Relaxed structures: AgCuHgGeSe4

The Ge and Hg atoms of AgCuHgGeSe4 were arranged in different patterns on the sites that they share. All patterns used one cell of 16 atoms with 4 of these sites, and the atoms and the lattice relaxed.

AgCuHgGeSe4 (C2), relaxed in r2SCAN (VASP):
{"group": "C2", "cell": {"a": 8.375, "b": 11.328, "c": 5.923, "beta": 134.99}, "sites": [["Ag", "2a", 0, 0.0003, 0], ["Cu", "2a", 0, 0.4997, 0], ["Ge", "2b", 0, 0.7497, 0.5], ["Hg", "2b", 0, 0.2503, 0.5], ["Se", "4c", 0.2111, 0.6211, 0.9547], ["Se", "4c", 0.2431, 0.8789, 0.532]]}

AgCuHgGeSe4 (C2), relaxed in PBEsol (VASP):
{"group": "C2", "cell": {"a": 8.311, "b": 11.238, "c": 5.88, "beta": 134.97}, "sites": [["Ag", "2a", 0, 0.0001, 0], ["Cu", "2a", 0, 0.5001, 0], ["Ge", "2b", 0, 0.75, 0.5], ["Hg", "2b", 0, 0.25, 0.5], ["Se", "4c", 0.2147, 0.6191, 0.47], ["Se", "4c", 0.2447, 0.8808, 0.9594]]}

AgCuHgGeSe4 (Ama2), relaxed in PBEsol (VASP):
{"group": "Ama2", "cell": {"a": 8.608, "b": 8.2, "c": 11.113}, "sites": [["Ag", "4b", 0.25, 0.2428, 0.7467], ["Cu", "4b", 0.25, 0.2429, 0.2473], ["Ge", "4a", 0, 0, 0.001], ["Hg", "4a", 0, 0, 0.4923], ["Se", "4b", 0.25, 0.0083, 0.3662], ["Se", "4b", 0.25, 0.4795, 0.378], ["Se", "8c", 0.0149, 0.2362, 0.1343]]}

AgCuHgGeSe4 (Aem2), relaxed in PBEsol (VASP):
{"group": "Aem2", "cell": {"a": 8.23, "b": 8.38, "c": 11.348}, "sites": [["Ag", "4c", 0.2411, 0.25, 0.7527], ["Cu", "4c", 0.2302, 0.25, 0.2496], ["Ge", "4a", 0, 0, 0.4887], ["Hg", "4b", 0.5, 0, 0.0139], ["Se", "4c", 0.0101, 0.25, 0.113], ["Se", "4c", 0.4812, 0.25, 0.1489], ["Se", "8d", 0.2367, 0.0156, 0.3666]]}
